Cs2Fe3HfF12 (C2/m)

The starting structure is that of Cs2Cu3ZrF12 (R-3m), with Cu replaced by Fe, and Zr replaced by Hf.

Method
VASP relaxed the atoms and the lattice in PBE+U, with PBE PAW potentials (F, Fe_pv, Cs_sv, Hf_pv), a 520 eV cutoff, Gaussian smearing of 0.05 eV, U = 5.3 eV on Fe d and 4×4×4 k-points along the computed cell's own vectors. r2SCAN was run once at that geometry, with no U, from the same starting spins. The spins are collinear and spin–orbit coupling is left out, so no moment has an orbital part. An atom's moment is the part within a sphere round it, so the atoms' moments needn't add up to the cell's. In a test, such moments on V to Ni lay typically 0.2 to 0.4 μB from measured ordered moments. In a test, a search of spin orders like the one below ended with antiparallel spins for three in four known antiferromagnets, and with parallel ones for seven in eight ferromagnets.

Computing times, on virtual CPUs of a shared server
Method | k-points | Work | Runs | Total CPU time
PBE+U (VASP) | 4×4×4 | 1 cell of 18 atoms, relaxed | 6 | 10 h
r2SCAN (VASP) | 4×4×4 | 1 cell of 18 atoms, fixed geometry | 1 | 4.2 h
A total includes any relaxation, mostly from another method's geometry, and further runs for band edges, spin states, other properties or references, whose cells and meshes can differ.

The relaxed crystal lies within 0.1 Å of the higher symmetry R-3m. In a test of crystals so near a higher symmetry, about one in twenty had stopped over 1 meV per atom short of its minimum. The PBE+U formation energy is against the pure elements, each relaxed by the same method but with no U on Fe. It includes the fitted corrections of Wang et al. (2021) that the Materials Project uses: −0.462 eV for each F and −2.256 eV for each Fe. In a test on known compounds, such values lay typically 0.05 eV per atom from measured enthalpies, and over 0.18 in one case of ten. It doesn't show whether the crystal is stable against other compounds.

Structure
The crystal is monoclinic (C2/m). Its 18-atom cell in JSON:
{"lattice_angstrom": [[3.7969, 2.1872, 6.5927], [-3.7969, 2.1872, 6.5927], [0.0, -4.3735, 6.5924]], "species": ["F", "F", "F", "F", "F", "F", "F", "F", "F", "F", "F", "F", "Fe", "Fe", "Fe", "Cs", "Cs", "Hf"], "fractional": [[0.4306, 0.4306, 0.8101], [0.8097, 0.431, 0.4301], [0.431, 0.8097, 0.4301], [0.569, 0.1903, 0.5699], [0.5694, 0.5694, 0.1899], [0.1903, 0.569, 0.5699], [0.58, 0.1793, 0.1795], [0.1781, 0.1781, 0.5819], [0.1793, 0.58, 0.1795], [0.8207, 0.42, 0.8205], [0.42, 0.8207, 0.8205], [0.8219, 0.8219, 0.4181], [0.0, 0.5, 0.5], [0.5, 0.0, 0.5], [0.5, 0.5, 0.0], [0.8964, 0.8964, 0.8968], [0.1036, 0.1036, 0.1032], [0.5, 0.5, 0.5]]}

Spin moments in μB, in the same order of atoms:
PBE+U: −0.01 0.01 0.01 0.01 −0.01 0.01 0.00 0.04 0.00 0.00 0.00 0.04 3.78 3.78 −3.78 0.00 0.00 0.00
r2SCAN: −0.02 0.02 0.02 0.02 −0.02 0.02 0.00 0.07 0.00 0.00 0.00 0.07 3.70 3.70 −3.68 0.00 0.00 0.01

Results
Net spin moment of the 18-atom cell: PBE+U gives 4.00 μB, r2SCAN gives 4.00 μB
Formation energy: PBE+U gives −3.173 eV/atom
Volume: PBE+U gives 18.25 Å³ per atom

In PBE+U the state given has antiparallel spins that don't cancel, and a gap at the computed k-points. Its spins started with sizes of 5 μB on Fe. The crystal was first relaxed from a start with parallel spins, and one other pattern of signs was then tried at that geometry. That lay 7 meV per atom of Fe below the first state, so it was relaxed in its turn and is the one given. The first had parallel spins, with a net moment of 12.00 μB for this cell. So small a difference leaves the true order open. The relaxation kept the symmetry of the atoms and their starting spins. Any distortions of under 0.02 Å were then averaged out. The crystal started in the space group R-3m and ended in C2/m. That change may belong to this one state at 0 K, and need not be seen in a sample.